Si3Fe (Fm-3m)

Si3Fe was built from Ni3Sn (Fm-3m) by replacing Sn by Al, then replacing Al by Fe, then replacing Ni by Si.

How was it computed?
We optimised the atoms and lattice with plane-wave PBE in GPAW, keeping the symmetry. For comparison we relaxed it with the machine-learned potential MACE-MPA-0, r2SCAN (VASP) and AM05 (VASP).

Computing times, on virtual CPUs of a shared server
Method | k-points | One run
PBE (GPAW) | 12×12×12 | 36 s on 2 CPUs
AM05 (VASP) | 12×12×12 | not given
r2SCAN (VASP) | 12×12×12 | not given
MACE-MPA-0 | n/a | under 1 s on 1 CPU
One run is the wall time to compute the 4-atom cell from scratch, at fixed geometry with those k-points, plus any analysis of its bands, orbitals and charges, which differs between methods.

A machine-learned potential finds that this structure, once disturbed, distorts and gains at least 425 meV per atom. The properties listed below are for a state with no moment on Fe.

Where are the atoms?
The crystal is cubic (Fm-3m). Its primitive cell in fractional coordinates:
a, b, c = 4.133, 4.133, 4.133 Å; α, β, γ = 60°, 60°, 60°
Si 0.5 0.5 0.5
Si 0.25 0.25 0.25
Si 0.75 0.75 0.75
Fe 0 0 0

What does the calculation predict?
Method | Formation energy (eV/atom) | Volume per atom (Å³)
PBE | 0.289 | 12.48
MACE-MPA-0 | 0.268 | 12.24
r2SCAN | n/a | 11.91
AM05 | 0.079 | 11.92

It has no band gap in PBE.

What is known of its stability?
At 0 K, MACE-MPA-0 finds it unstable against strain. In PBE it is unstable against its elements.